Relaxed structures: CdFeO2

In CdFeO2, every Cd atom was replaced by Mg, Ca, Zn or Hg. Each began in the structure of CdFeO2, and the atoms and the lattice relaxed within its symmetry.

CaFeO2 (Cmmm), spin-polarized, not the ground state, relaxed in PBE (VASP):
{"group": "Cmmm", "cell": {"a": 6.614, "b": 9.097, "c": 3.197}, "sites": [["Ca", "4e", 0.25, 0.25, 0], ["Fe", "2c", 0, 0.5, 0.5], ["Fe", "2d", 0, 0, 0.5], ["O", "4g", 0.2499, 0, 0], ["O", "4j", 0, 0.2501, 0.5]]}

ZnFeO2 (Pmmm), held on the lattice of CdFeO2, spin-polarized, relaxed in PBE (VASP):
{"group": "Pmmm", "cell": {"a": 3.18, "b": 3.307, "c": 4.595}, "sites": [["Fe", "1h", 0.5, 0.5, 0.5], ["O", "1c", 0, 0, 0.5], ["O", "1f", 0.5, 0.5, 0], ["Zn", "1a", 0, 0, 0]]}
